Monoclinic Cu4ZrSnTe6 from first principles

Cu4ZrSnTe6 was built from Cu2SnS3 (Imm2) by replacing 50% of the Sn by Zr in an ordered pattern, then replacing S by Te.

How was it computed?
r2SCAN: meta-GGA DFT (VASP), gave the structure
PBEsol: plane-wave DFT (GPAW), relaxed for itself
MACE-MPA-0: machine-learned potential, relaxed for itself
revM11: hybrid DFT (VASP), at the r2SCAN geometry

Computing times, on virtual CPUs of a shared Intel Xeon server
Method | k-points | One run
r2SCAN (VASP) | 4×4×4 | not given
r2SCAN (GPAW) | 4×4×4 | 11 min on 8 CPUs
PBEsol (GPAW) | 4×4×4 | 4.9 min on 8 CPUs
rSCAN (GPAW) | 4×4×4 | 5.3 min on 6 CPUs
TASK (GPAW) | 4×4×4 | 6.3 min on 4 CPUs
revM11 (VASP) | 2×3×3 | not given
MACE-MPA-0 | n/a | under 1 s on 1 CPU
One run is the wall time to compute the 12-atom cell from scratch, at fixed geometry with those k-points, plus any analysis of its bands, orbitals and charges, which differs between methods.

Spin-orbit coupling is left out of the properties listed below, though the crystal holds Te. revM11 is a long-range-corrected hybrid meta-GGA of the Minnesota family, which was fitted to molecules and leaves out a solid's screening. revM11 typically makes a semiconductor's gap 4.3 eV too wide.

Where are the atoms?
Monoclinic, Cm (No. 8), with a = 7.532 Å, b = 12.898 Å, c = 7.516 Å, β = 108.9°
Te 2a (0.613, 0, 0.886), 2a (0.116, 0, 0.386), 4b (0.137, 0.1744, 0.863), 4b (0.141, 0.3196, 0.359)
Cu 4b (0.500, 0.3283, 0.498), 4b (0.000, 0.3282, 0.000)
Zr 2a (0.008, 0, 0.991)
Sn 2a (0.517, 0, 0.486)

Zr has 4 Te at 2.75 to 2.82 Å; Cu has 4 Te at 2.56 to 2.62 Å; Sn has 4 Te at 2.79 to 2.87 Å.

What is known of its stability?
At 0 K, MACE-MPA-0 finds no imaginary vibration at the zone centre.

What does the calculation predict?
Property | r2SCAN | PBEsol | MACE-MPA-0 | revM11
Band gap (eV) | 0.00 | 0.00 | n/a | 4.54
Formation energy (eV/atom) | −0.284 | −0.166 | −0.234 | n/a
Volume per atom (Å³) | 28.78 | 27.80 | 29.52 | n/a
Bulk modulus (GPa) | n/a | n/a | 42 | n/a

It has no band gap in r2SCAN. Local-orbital PBEsol in the program SIESTA disagrees on the formation energy, giving −0.046 eV/atom.